Relaxed structures: NiTa2O6

The Ni and Ta atoms of NiTa2O6 were arranged in different patterns on the sites that they share. All patterns used one cell of 18 atoms with 6 of these sites, and the atoms and the lattice relaxed.

NiTa2O6 (P-421m), spin-polarized, relaxed in PBEsol (VASP):
{"group": "P-42_1m", "cell": {"a": 4.714, "c": 9.09}, "sites": [["Ni", "2c", 0, 0.5, 0.4207], ["O", "4e", 0.1973, 0.6973, 0.919], ["O", "4e", 0.2043, 0.7043, 0.2385], ["O", "4e", 0.2077, 0.7077, 0.5901], ["Ta", "2c", 0, 0.5, 0.0903], ["Ta", "2c", 0, 0.5, 0.7252]]}

NiTa2O6 (Cmmm), spin-polarized, not the ground state, relaxed in PBEsol (VASP):
{"group": "Cmmm", "cell": {"a": 6.582, "b": 6.639, "c": 9.231}, "sites": [["Ni", "4l", 0, 0.5, 0.1574], ["O", "4g", 0.2051, 0.5, 0], ["O", "4j", 0, 0.1968, 0.5], ["O", "8n", 0, 0.1948, 0.1706], ["O", "8o", 0.2013, 0.5, 0.3428], ["Ta", "2a", 0, 0, 0], ["Ta", "2c", 0, 0.5, 0.5], ["Ta", "4k", 0, 0, 0.3238]]}
